Relaxed structures: Ga3AlP2As2

Biaxial strain was applied to Ga3AlP2As2 in the (100) plane. Positive strain is tensile. Indices refer to the conventional cell of the ordered crystal (Fmm2). On the tetragonal axes of the simpler crystal in which Al and Ga aren't told apart, (100) is of the type {100}. The atoms and the rest of the lattice relaxed, so that the only stress is the imposed one.

Ga3AlP2As2 (Fmm2), relaxed in HSE06 (VASP):
{"group": "Fmm2", "cell": {"a": 7.87, "b": 7.872, "c": 11.14}, "sites": [["Al", "4a", 0, 0, 0.9952], ["As", "8d", 0.2493, 0, 0.1249], ["Ga", "4a", 0, 0, 0.4962], ["Ga", "8b", 0.25, 0.25, 0.2542], ["P", "8c", 0, 0.2498, 0.3752]]}

Ga3AlP2As2 (Fmm2), relaxed in PBEsol (Quantum ESPRESSO):
{"group": "Fmm2", "cell": {"a": 7.851, "b": 7.855, "c": 11.114}, "sites": [["Al", "4a", 0, 0, 0.0051], ["As", "8d", 0.2497, 0, 0.875], ["Ga", "4a", 0, 0, 0.5041], ["Ga", "8b", 0.25, 0.25, 0.2455], ["P", "8c", 0, 0.2492, 0.6249]]}

Ga3AlP2As2 (Fmm2), relaxed in PBEsol+D3 (GPAW):
{"group": "Fmm2", "cell": {"a": 7.853, "b": 7.855, "c": 11.112}, "sites": [["Al", "4a", 0, 0, 0.0052], ["As", "8c", 0, 0.2487, 0.8753], ["Ga", "4a", 0, 0, 0.5034], ["Ga", "8b", 0.25, 0.25, 0.2458], ["P", "8d", 0.2498, 0, 0.1245]]}

Ga3AlP2As2 (Fmm2), relaxed in MS2 (GPAW):
{"group": "Fmm2", "cell": {"a": 7.891, "b": 7.9, "c": 11.176}, "sites": [["Al", "4a", 0, 0, 0.995], ["As", "8c", 0, 0.2488, 0.1247], ["Ga", "4a", 0, 0, 0.4969], ["Ga", "8b", 0.25, 0.25, 0.2539], ["P", "8d", 0.2494, 0, 0.8755]]}

Ga3AlP2As2 (Fmm2), +0.5% biaxial strain in the (100) plane, relaxed in HSE06 (VASP):
{"group": "Fmm2", "cell": {"a": 7.85, "b": 7.911, "c": 11.196}, "sites": [["Al", "4a", 0, 0, 0.005], ["As", "8d", 0.2493, 0, 0.8749], ["Ga", "4a", 0, 0, 0.5041], ["Ga", "8b", 0.25, 0.25, 0.246], ["P", "8c", 0, 0.2499, 0.6246]]}

Ga3AlP2As2 (Fmm2), +0.5% biaxial strain in the (100) plane, relaxed in PBEsol (Quantum ESPRESSO):
{"group": "Fmm2", "cell": {"a": 7.829, "b": 7.894, "c": 11.17}, "sites": [["Al", "4a", 0, 0, 0.0054], ["As", "8d", 0.2496, 0, 0.8747], ["Ga", "4a", 0, 0, 0.5043], ["Ga", "8b", 0.25, 0.25, 0.2458], ["P", "8c", 0, 0.2492, 0.6247]]}

Ga3AlP2As2 (Fmm2), +0.5% biaxial strain in the (100) plane, relaxed in r2SCAN (VASP):
{"group": "Fmm2", "cell": {"a": 7.841, "b": 7.903, "c": 11.183}, "sites": [["Al", "4a", 0, 0, 0.005], ["As", "8d", 0.2494, 0, 0.8748], ["Ga", "4a", 0, 0, 0.5041], ["Ga", "8b", 0.25, 0.25, 0.246], ["P", "8c", 0, 0.2497, 0.6246]]}

Ga3AlP2As2 (Fmm2), +0.5% biaxial strain in the (100) plane, relaxed in PBEsol+D3 (GPAW):
{"group": "Fmm2", "cell": {"a": 7.83, "b": 7.893, "c": 11.168}, "sites": [["Al", "4a", 0, 0, 0.0055], ["As", "8d", 0.2487, 0, 0.875], ["Ga", "4a", 0, 0, 0.5037], ["Ga", "8b", 0.25, 0.25, 0.2462], ["P", "8c", 0, 0.2499, 0.1243]]}

Ga3AlP2As2 (Fmm2), +0.5% biaxial strain in the (100) plane, relaxed in MS2 (GPAW):
{"group": "Fmm2", "cell": {"a": 7.877, "b": 7.931, "c": 11.232}, "sites": [["Al", "4a", 0, 0, 0.0053], ["As", "8d", 0.2487, 0, 0.875], ["Ga", "4a", 0, 0, 0.5033], ["Ga", "8b", 0.25, 0.25, 0.2464], ["P", "8c", 0, 0.2494, 0.1242]]}

Ga3AlP2As2 (Fmm2), +1% biaxial strain in the (100) plane, relaxed in HSE06 (VASP):
{"group": "Fmm2", "cell": {"a": 7.832, "b": 7.951, "c": 11.252}, "sites": [["Al", "4a", 0, 0, 0.0053], ["As", "8d", 0.2492, 0, 0.8746], ["Ga", "4a", 0, 0, 0.5042], ["Ga", "8b", 0.25, 0.25, 0.2463], ["P", "8c", 0, 0.2499, 0.6244]]}

Ga3AlP2As2 (Fmm2), +1% biaxial strain in the (100) plane, relaxed in PBEsol (Quantum ESPRESSO):
{"group": "Fmm2", "cell": {"a": 7.808, "b": 7.933, "c": 11.225}, "sites": [["Al", "4a", 0, 0, 0.0057], ["As", "8d", 0.2496, 0, 0.8744], ["Ga", "4a", 0, 0, 0.5045], ["Ga", "8b", 0.25, 0.25, 0.246], ["P", "8c", 0, 0.2492, 0.6245]]}

Ga3AlP2As2 (Fmm2), +1% biaxial strain in the (100) plane, relaxed in r2SCAN (VASP):
{"group": "Fmm2", "cell": {"a": 7.822, "b": 7.942, "c": 11.239}, "sites": [["Al", "4a", 0, 0, 0.0053], ["As", "8d", 0.2493, 0, 0.8746], ["Ga", "4a", 0, 0, 0.5043], ["Ga", "8b", 0.25, 0.25, 0.2463], ["P", "8c", 0, 0.2497, 0.6244]]}

Ga3AlP2As2 (Fmm2), +1% biaxial strain in the (100) plane, relaxed in PBEsol+D3 (GPAW):
{"group": "Fmm2", "cell": {"a": 7.807, "b": 7.932, "c": 11.224}, "sites": [["Al", "4a", 0, 0, 0.0058], ["As", "8d", 0.2486, 0, 0.8747], ["Ga", "4a", 0, 0, 0.5039], ["Ga", "8b", 0.25, 0.25, 0.2465], ["P", "8c", 0, 0.2499, 0.124]]}

Ga3AlP2As2 (Fmm2), +1% biaxial strain in the (100) plane, relaxed in MS2 (GPAW):
{"group": "Fmm2", "cell": {"a": 7.856, "b": 7.97, "c": 11.288}, "sites": [["Al", "4a", 0, 0, 0.0055], ["As", "8d", 0.2487, 0, 0.8748], ["Ga", "4a", 0, 0, 0.5036], ["Ga", "8b", 0.25, 0.25, 0.2467], ["P", "8c", 0, 0.2494, 0.124]]}

Ga3AlP2As2 (Fmm2), +1.5% biaxial strain in the (100) plane, relaxed in HSE06 (VASP):
{"group": "Fmm2", "cell": {"a": 7.815, "b": 7.99, "c": 11.307}, "sites": [["Al", "4a", 0, 0, 0.0055], ["As", "8d", 0.2491, 0, 0.8744], ["Ga", "4a", 0, 0, 0.5044], ["Ga", "8b", 0.25, 0.25, 0.2465], ["P", "8c", 0, 0.2499, 0.6242]]}

Ga3AlP2As2 (Fmm2), +1.5% biaxial strain in the (100) plane, relaxed in PBEsol (Quantum ESPRESSO):
{"group": "Fmm2", "cell": {"a": 7.788, "b": 7.972, "c": 11.281}, "sites": [["Al", "4a", 0, 0, 0.0059], ["As", "8d", 0.2495, 0, 0.8742], ["Ga", "4a", 0, 0, 0.5047], ["Ga", "8b", 0.25, 0.25, 0.2463], ["P", "8c", 0, 0.2492, 0.6242]]}

Ga3AlP2As2 (Fmm2), +1.5% biaxial strain in the (100) plane, relaxed in r2SCAN (VASP):
{"group": "Fmm2", "cell": {"a": 7.804, "b": 7.982, "c": 11.294}, "sites": [["Al", "4a", 0, 0, 0.9945], ["As", "8d", 0.2493, 0, 0.1257], ["Ga", "4a", 0, 0, 0.4956], ["Ga", "8b", 0.25, 0.25, 0.2535], ["P", "8c", 0, 0.2497, 0.3758]]}

Ga3AlP2As2 (Fmm2), +1.5% biaxial strain in the (100) plane, relaxed in PBEsol+D3 (GPAW):
{"group": "Fmm2", "cell": {"a": 7.785, "b": 7.971, "c": 11.279}, "sites": [["Al", "4a", 0, 0, 0.0061], ["As", "8d", 0.2486, 0, 0.8744], ["Ga", "4a", 0, 0, 0.5041], ["Ga", "8b", 0.25, 0.25, 0.2467], ["P", "8c", 0, 0.2499, 0.1238]]}

Ga3AlP2As2 (Fmm2), +1.5% biaxial strain in the (100) plane, relaxed in MS2 (GPAW):
{"group": "Fmm2", "cell": {"a": 7.835, "b": 8.01, "c": 11.343}, "sites": [["Al", "4a", 0, 0, 0.0058], ["As", "8d", 0.2487, 0, 0.8745], ["Ga", "4a", 0, 0, 0.5038], ["Ga", "8b", 0.25, 0.25, 0.247], ["P", "8c", 0, 0.2494, 0.1238]]}

Ga3AlP2As2 (Fmm2), +1.5% biaxial strain in the (100) plane, other dimensions held, relaxed in HSE06 (VASP):
{"group": "Fmm2", "cell": {"a": 7.87, "b": 7.99, "c": 11.307}, "sites": [["Al", "4a", 0, 0, 0.0052], ["As", "8d", 0.2492, 0, 0.8747], ["Ga", "4a", 0, 0, 0.5042], ["Ga", "8b", 0.25, 0.25, 0.2463], ["P", "8c", 0, 0.2499, 0.6244]]}

Ga3AlP2As2 (Fmm2), +1.5% biaxial strain in the (100) plane, other dimensions held, relaxed in PBEsol (Quantum ESPRESSO):
{"group": "Fmm2", "cell": {"a": 7.851, "b": 7.972, "c": 11.281}, "sites": [["Al", "4a", 0, 0, 0.0056], ["As", "8d", 0.2496, 0, 0.8745], ["Ga", "4a", 0, 0, 0.5045], ["Ga", "8b", 0.25, 0.25, 0.246], ["P", "8c", 0, 0.2493, 0.6245]]}

Ga3AlP2As2 (Fmm2), +1.5% biaxial strain in the (100) plane, other dimensions held, relaxed in r2SCAN (VASP):
{"group": "Fmm2", "cell": {"a": 7.862, "b": 7.982, "c": 11.294}, "sites": [["Al", "4a", 0, 0, 0.9948], ["As", "8d", 0.2493, 0, 0.1254], ["Ga", "4a", 0, 0, 0.4958], ["Ga", "8b", 0.25, 0.25, 0.2537], ["P", "8c", 0, 0.2498, 0.3756]]}

Ga3AlP2As2 (Fmm2), +1.5% biaxial strain in the (100) plane, other dimensions held, relaxed in PBEsol+D3 (GPAW):
{"group": "Fmm2", "cell": {"a": 7.855, "b": 7.971, "c": 11.279}, "sites": [["Al", "4a", 0, 0, 0.0057], ["As", "8d", 0.2487, 0, 0.8747], ["Ga", "4a", 0, 0, 0.5039], ["Ga", "8b", 0.25, 0.25, 0.2464], ["P", "8c", 0, 0.2499, 0.1241]]}

Ga3AlP2As2 (Fmm2), +1.5% biaxial strain in the (100) plane, other dimensions held, relaxed in MS2 (GPAW):
{"group": "Fmm2", "cell": {"a": 7.9, "b": 8.01, "c": 11.343}, "sites": [["Al", "4a", 0, 0, 0.0055], ["As", "8d", 0.2487, 0, 0.8748], ["Ga", "4a", 0, 0, 0.5035], ["Ga", "8b", 0.25, 0.25, 0.2467], ["P", "8c", 0, 0.2494, 0.124]]}
